Crystal record: KNaCu2S2 (Pmma)

This crystal was derived from KCuS (P63/mmc) by replacing 50% of the K by Na in an ordered pattern, then rearranging the Na and K atoms into a pattern of space group Cm.

How was it computed?
VASP relaxed the cell in r2SCAN, with PBE PAW potentials (Na_pv, S, K_sv, Cu), a 500 eV cutoff, Gaussian smearing of 0.02 eV. That geometry also served for the hybrid HSE06 (VASP). A copy was also relaxed with PBEsol (Quantum ESPRESSO).

Computing times, on virtual CPUs of a shared AMD EPYC server
Method | k-points | One run
r2SCAN (VASP) | 3×3×3 | not given
r2SCAN (GPAW) | 3×3×3 | 56 min on 8 CPUs
PBEsol (Quantum ESPRESSO) | 3×3×3 | not given
TASK (GPAW) | 3×3×3 | 33 min on 6 CPUs
HSE06 (VASP) | 2×2×2 | not given
One run is the wall time to compute the 24-atom cell from scratch, at fixed geometry with those k-points, plus any analysis of its bands, orbitals and charges, which differs between methods.

The formation energy's elemental references include the S8 molecule.

Where are the atoms?
data_KNaCu2S2
_symmetry_space_group_name_H-M 'Pmma'
_symmetry_Int_Tables_number 51
_cell_length_a 8.859
_cell_length_b 3.935
_cell_length_c 6.815
_cell_angle_alpha 90
_cell_angle_beta 90
_cell_angle_gamma 90
loop_
_atom_site_label
_atom_site_fract_x
_atom_site_fract_y
_atom_site_fract_z
S1 0.25 0 0.3276
S2 0.75 0.5 0.165
Na1 0 0 0
K1 0 0.5 0.5
Cu1 0.25 0.5 0.1617
Cu2 0.25 0 0.6698

What is known of its stability?
At 0 K, the machine-learned potential PET-OMat-S finds no imaginary vibration at the zone centre.

What does the calculation predict?
Property | r2SCAN | HSE06 | PBEsol
Band gap (eV) | 0.72 | 1.50 | 0.33
Formation energy (eV/atom) | −0.807 | n/a | −0.680
Volume per atom (Å³) | 19.80 | n/a | 19.37
Harmonic-mean electron mass (m_e) | 0.177 | n/a | n/a
Harmonic-mean hole mass (m_e) | 0.30 | n/a | n/a

In r2SCAN the valence edge is mainly Cu d and S p; the conduction edge is mainly S s, Cu d and Cu s.